Relaxed structures: AlBN2

Hydrostatic pressure was applied to AlBN2. The atoms and the lattice relaxed at each pressure.

AlBN2 (P-6m2), at 1 GPa, relaxed in PBE+D3(BJ) (VASP):
{"group": "P-6m2", "cell": {"a": 2.864, "c": 6.598}, "sites": [["Al", "1b", 0, 0, 0.5], ["B", "1a", 0, 0, 0], ["N", "1d", "1/3", "2/3", 0.5], ["N", "1e", "2/3", "1/3", 0]]}
